Relaxed structures: MnFe2Ni9

In MnFe2Ni9, every Ni atom was replaced by Co, Pd or Pt. Each began in the structure of MnFe2Ni9, and the atoms and the lattice relaxed within its symmetry.

MnFe2Pd9 (P4/mmm), held on the lattice of MnFe2Ni9, spin-polarized, relaxed in PBE (GPAW):
{"group": "P4/mmm", "cell": {"a": 3.556, "c": 10.652}, "sites": [["Fe", "2g", 0, 0, 0.3335], ["Mn", "1a", 0, 0, 0], ["Pd", "1c", 0.5, 0.5, 0], ["Pd", "2e", 0, 0.5, 0.5], ["Pd", "2h", 0.5, 0.5, 0.3341], ["Pd", "4i", 0, 0.5, 0.1681]]}
